Trigonal LiAg5I6 from first principles

LiAg5I6 was built from AgI (P63mc) by replacing 16.7% of the Ag by Li in an ordered pattern.

Method
PBEsol: plane-wave DFT (VASP), gave the structure
HSE06@PBE: hybrid DFT (GPAW), at the PBEsol geometry

Computing times, on virtual CPUs of a shared Intel Xeon server
Method | k-points | One run
PBEsol (VASP) | 3×4×4 | not given
HSE06@PBE (GPAW) | 2×2×2 | 1.9 min on 4 CPUs
One run is the wall time to compute the 12-atom cell from scratch, at fixed geometry with those k-points, plus any analysis of its bands, orbitals and charges, which differs between methods.

Spin-orbit coupling is left out of the properties listed below, though the crystal holds I. The formation energy's elemental references include the I2 molecule.

Properties
Property | Method and value
Band gap (eV) | PBEsol gives 1.60, HSE06@PBE gives 2.82
Formation energy (eV/atom) | PBEsol gives −0.522
Volume per atom (Å³) | PBEsol gives 33.21
Bulk modulus (GPa) | PBEsol gives 28
Harmonic-mean electron mass (m_e) | PBEsol gives 0.193
Harmonic-mean hole mass (m_e) | PBEsol gives 0.51
Long-wavelength refractive index | PBEsol gives 2.23
Shear modulus (GPa) | PBEsol gives 6
Debye temperature from elasticity (K) | PBEsol gives 108

In PBEsol the gap is direct in this ordered cell; the valence edge is mainly I p and Ag d; the conduction edge is mainly Ag s and I s.

Stability
At 0 K, PBEsol finds a vibration that is very soft or unstable.

Structure
Trigonal, P31m (No. 157), with a = 7.870 Å, c = 7.431 Å
Li 1a (0, 0, 0.000)
Ag 2b (1/3, 2/3, 0.002), 3c (0, 0.3312, 0.504)
I 1a (0, 0, 0.370), 2b (1/3, 2/3, 0.378), 3c (0, 0.3295, 0.879)

Li has 4 I at 2.75 Å; Ag has 4 I at 2.79 Å.